Tetragonal GaAl2P2As from first principles

The starting structure is that of AlP (F-43m), with 1/3 of the P replaced by As and 1/3 of the Al replaced by Ga in one ordered arrangement.

How was it computed?
The geometry is from PBEsol (VASP, 520 eV cutoff) under symmetry constraints. Single-point runs followed with G0W0@PBEsol (VASP).

Computing times, on virtual CPUs of a shared server
Method | k-points | One run
PBEsol (VASP) | 6×6×6 | not given
r2SCAN (GPAW) | 6×6×6 | 2.8 min on 4 CPUs
HSE06@PBE (GPAW) | 4×4×4 | 2.1 min on 2 CPUs
G0W0@PBEsol (VASP) | 3×3×3 | not given
One run is the wall time to compute the 6-atom cell from scratch, at fixed geometry with those k-points, plus any analysis of its bands, orbitals and charges, which differs between methods.

The G0W0@PBEsol gap is rough, as its k-mesh is coarse. The formation energy's elemental references include orthorhombic P. For the thermal conductivity, force constants were fitted to randomly displaced supercells, with k-meshes of their own, for the phonons' Boltzmann equation with three-phonon, four-phonon and isotope scattering. The crystal is perfect, ordered and at its 0 K volume, and conduction by electrons is left out. With PBEsol, half of 51 measured crystals came within a fifth and nine in ten within a factor of 1.7, not counting the softest and most anharmonic, for which no value is given. A random alloy can conduct several times less than an ordered one. A learned potential lacks long-range dipole forces, and is typically 10 to 25% from DFT.

What does the calculation predict?
Method | Band gap (eV) | Formation energy (eV/atom) | Volume per atom (Å³) | Mean lattice thermal conductivity at 300 K (W/(m K))
PBEsol | 1.40 | −0.461 | 21.14 | 37.4
G0W0@PBEsol | 2.09 | n/a | n/a | n/a

In PBEsol the gap is indirect; the valence edge is mainly P p and As p; the conduction edge is mainly P s, Ga p and Al p. Local-orbital BLYP+D3 in the program SIESTA disagrees on the formation energy, giving −0.730 eV/atom. The machine-learned potential PET-MAD-S 1.6 disagrees on the formation energy, giving −0.618 eV/atom.

What is known of its stability?
At 0 K, PBEsol finds no imaginary vibration at the zone centre.

Where are the atoms?
The crystal is tetragonal, I-4m2 (No. 119), with a = 3.912 Å, c = 16.584 Å. Its sites are Al 4e (0, 0, 0.3376); P 4f (1/2, 0, 0.0812); Ga 2a (0, 0, 0); As 2c (0, 1/2, 1/4).